Relaxed structures: YbBiSb

In YbBiSb, one Sb atom in 12 (next to 4 Bi, 2 Sb and 6 Yb) was replaced by Si, Ge or Pb. All runs used one cell of 36 atoms, in which the atoms and the lattice relaxed.

Si substituting for Sb (next to 4 Bi, 2 Sb and 6 Yb) in YbBiSb (Amm2), 1 in 12, relaxed in PBE:
36
Lattice="8.9738 4.5788 0 -0.0034 -6.861 -8.3615 0.0034 6.861 -8.3615" pbc="T T T"
Sb 4.487 2.289 -15.631
Yb 2.254 -0.004 -15.03
Yb 6.72 4.582 -15.03
Sb 2.243 2.29 -12.614
Sb 6.731 2.289 -12.614
Bi 0 0 -12.45
Bi 4.494 0.009 -12.481
Bi 4.48 4.57 -12.481
Yb 0.005 -2.315 -10.006
Yb 4.461 -2.257 -10.03
Yb 4.487 2.289 -10.019
Yb 4.513 6.836 -10.03
Yb 8.969 6.894 -10.006
Bi 2.266 -4.585 -9.484
Bi 6.715 0.003 -9.48
Bi 2.258 4.576 -9.48
Bi 6.708 9.164 -9.484
Bi 2.149 0.009 -9.37
Bi 6.824 4.57 -9.37
Si 0 0 -7.432
Sb 0.005 -4.584 -7.287
Sb 4.492 0.029 -7.261
Sb 4.482 4.549 -7.261
Sb 8.968 9.163 -7.287
Yb 2.169 -2.226 -6.69
Yb 2.152 2.231 -6.69
Yb 6.822 2.348 -6.69
Yb 6.805 6.804 -6.69
Sb 2.237 0.001 -4.255
Sb 6.736 4.577 -4.255
Sb 6.731 0.005 -4.249
Sb 2.243 4.574 -4.249
Bi 0.003 2.274 -4.108
Bi 4.487 2.289 -4.121
Bi 8.971 2.305 -4.108
Yb 0 0 -1.653

Ge substituting for Sb (next to 4 Bi, 2 Sb and 6 Yb) in YbBiSb (Amm2), 1 in 12, relaxed in PBE:
36
Lattice="8.9879 4.5817 0 -0.0038 -6.8646 -8.3603 0.0038 6.8646 -8.3603" pbc="T T T"
Sb 4.494 2.291 -15.636
Yb 2.251 -0.001 -15.03
Yb 6.737 4.583 -15.03
Sb 2.249 2.286 -12.61
Sb 6.739 2.296 -12.61
Bi 4.502 0.01 -12.481
Bi 4.486 4.572 -12.481
Bi 0 0 -12.449
Yb 0.006 -2.317 -10.012
Yb 4.464 -2.254 -10.031
Yb 4.494 2.291 -10.022
Yb 4.524 6.836 -10.031
Yb 8.981 6.898 -10.012
Bi 2.265 -4.59 -9.491
Bi 6.729 0.002 -9.488
Bi 2.259 4.58 -9.488
Bi 6.722 9.172 -9.491
Bi 2.161 0.011 -9.357
Bi 6.827 4.571 -9.357
Sb 0.006 -4.585 -7.295
Ge 0 0 -7.311
Sb 4.5 0.02 -7.269
Sb 4.488 4.562 -7.269
Sb 8.982 9.167 -7.295
Yb 2.205 -2.259 -6.686
Yb 2.19 2.263 -6.686
Yb 6.798 2.318 -6.686
Yb 6.782 6.84 -6.686
Sb 2.239 0.003 -4.266
Sb 6.749 4.579 -4.266
Sb 6.741 0.002 -4.247
Sb 2.247 4.58 -4.247
Bi 0.003 2.28 -4.118
Bi 4.494 2.291 -4.115
Bi 8.985 2.302 -4.118
Yb 0 0 -1.664

Pb substituting for Sb (next to 4 Bi, 2 Sb and 6 Yb) in YbBiSb (Amm2), 1 in 12, relaxed in PBE:
36
Lattice="9.0661 4.5811 0 -0.001 -6.8696 -8.3815 0.001 6.8696 -8.3815" pbc="T T T"
Sb 4.533 2.291 -15.705
Yb 2.258 0.003 -15.073
Yb 6.808 4.578 -15.073
Sb 2.268 2.277 -12.633
Sb 6.798 2.304 -12.633
Bi 0 0 -12.486
Bi 4.551 0.011 -12.514
Bi 4.515 4.57 -12.514
Yb 4.516 -2.261 -10.061
Yb 4.533 2.291 -10.066
Yb 4.55 6.842 -10.061
Yb 0.005 -2.313 -10.043
Yb 9.061 6.894 -10.043
Bi 2.27 -4.593 -9.531
Bi 6.799 -0.002 -9.518
Bi 2.267 4.583 -9.518
Bi 6.796 9.174 -9.531
Bi 2.231 0.009 -9.411
Bi 6.835 4.572 -9.411
Sb 0.001 -4.581 -7.335
Sb 4.518 -0.021 -7.302
Sb 4.548 4.602 -7.302
Sb 9.065 9.162 -7.335
Pb 0 0 -7.125
Yb 2.325 -2.357 -6.692
Yb 6.73 2.226 -6.686
Yb 2.337 2.355 -6.686
Yb 6.741 6.938 -6.692
Sb 2.268 -0.001 -4.277
Sb 6.794 -0.014 -4.253
Sb 2.272 4.595 -4.253
Sb 6.798 4.582 -4.277
Bi 0.005 2.308 -4.141
Bi 4.533 2.291 -4.103
Bi 9.061 2.273 -4.141
Yb 0 0 -1.691
